Relaxed structures: RbLaF4

In RbLaF4, every Rb atom was replaced by K or Tl. Each began in the structure of RbLaF4, and the atoms and the lattice relaxed within its symmetry.

RbLaF4 (P4/mmm), relaxed in PBEsol (GPAW):
{"group": "P4/mmm", "cell": {"a": 4.07, "c": 6.497}, "sites": [["F", "4i", 0, 0.5, 0.296], ["La", "1d", 0.5, 0.5, 0.5], ["Rb", "1a", 0, 0, 0]]}

RbLaF4 (P4/mmm), relaxed in AM05 (Quantum ESPRESSO):
{"group": "P4/mmm", "cell": {"a": 4.089, "c": 6.57}, "sites": [["F", "4i", 0, 0.5, 0.2984], ["La", "1d", 0.5, 0.5, 0.5], ["Rb", "1a", 0, 0, 0]]}

RbLaF4 (P4/mmm), relaxed in TM (VASP):
{"group": "P4/mmm", "cell": {"a": 4.079, "c": 6.51}, "sites": [["F", "4i", 0, 0.5, 0.2951], ["La", "1d", 0.5, 0.5, 0.5], ["Rb", "1a", 0, 0, 0]]}

KLaF4 (P4/mmm), relaxed in r2SCAN (VASP):
{"group": "P4/mmm", "cell": {"a": 4.076, "c": 6.156}, "sites": [["F", "4i", 0, 0.5, 0.2834], ["K", "1a", 0, 0, 0], ["La", "1d", 0.5, 0.5, 0.5]]}

KLaF4 (P4/mmm), relaxed in AM05 (Quantum ESPRESSO):
{"group": "P4/mmm", "cell": {"a": 4.071, "c": 6.227}, "sites": [["F", "4i", 0, 0.5, 0.2867], ["K", "1a", 0, 0, 0], ["La", "1d", 0.5, 0.5, 0.5]]}

KLaF4 (P4/mmm), relaxed in TM (VASP):
{"group": "P4/mmm", "cell": {"a": 4.067, "c": 6.124}, "sites": [["F", "4i", 0, 0.5, 0.282], ["K", "1a", 0, 0, 0], ["La", "1d", 0.5, 0.5, 0.5]]}

TlLaF4 (P4/mmm), relaxed in r2SCAN (VASP):
{"group": "P4/mmm", "cell": {"a": 4.089, "c": 6.575}, "sites": [["F", "4i", 0, 0.5, 0.298], ["La", "1d", 0.5, 0.5, 0.5], ["Tl", "1a", 0, 0, 0]]}

TlLaF4 (P4/mmm), relaxed in PBEsol (GPAW):
{"group": "P4/mmm", "cell": {"a": 4.07, "c": 6.52}, "sites": [["F", "4i", 0, 0.5, 0.2973], ["La", "1d", 0.5, 0.5, 0.5], ["Tl", "1a", 0, 0, 0]]}

TlLaF4 (P4/mmm), relaxed in AM05 (Quantum ESPRESSO):
{"group": "P4/mmm", "cell": {"a": 4.089, "c": 6.593}, "sites": [["F", "4i", 0, 0.5, 0.2997], ["La", "1d", 0.5, 0.5, 0.5], ["Tl", "1a", 0, 0, 0]]}

TlLaF4 (P4/mmm), relaxed in TM (VASP):
{"group": "P4/mmm", "cell": {"a": 4.072, "c": 6.547}, "sites": [["F", "4i", 0, 0.5, 0.2966], ["La", "1d", 0.5, 0.5, 0.5], ["Tl", "1a", 0, 0, 0]]}

KLaF4 (P4/mmm), held on the lattice of RbLaF4, relaxed in r2SCAN (VASP):
{"group": "P4/mmm", "cell": {"a": 4.092, "c": 6.536}, "sites": [["F", "4i", 0, 0.5, 0.2924], ["K", "1a", 0, 0, 0], ["La", "1d", 0.5, 0.5, 0.5]]}

KLaF4 (P4/mmm), held on the lattice of RbLaF4, relaxed in PBEsol (GPAW):
{"group": "P4/mmm", "cell": {"a": 4.07, "c": 6.497}, "sites": [["F", "4i", 0, 0.5, 0.2922], ["K", "1a", 0, 0, 0], ["La", "1d", 0.5, 0.5, 0.5]]}

KLaF4 (P4/mmm), held on the lattice of RbLaF4, relaxed in AM05 (Quantum ESPRESSO):
{"group": "P4/mmm", "cell": {"a": 4.089, "c": 6.57}, "sites": [["F", "4i", 0, 0.5, 0.295], ["K", "1a", 0, 0, 0], ["La", "1d", 0.5, 0.5, 0.5]]}

KLaF4 (P4/mmm), held on the lattice of RbLaF4, relaxed in TM (VASP):
{"group": "P4/mmm", "cell": {"a": 4.079, "c": 6.511}, "sites": [["F", "4i", 0, 0.5, 0.291], ["K", "1a", 0, 0, 0], ["La", "1d", 0.5, 0.5, 0.5]]}
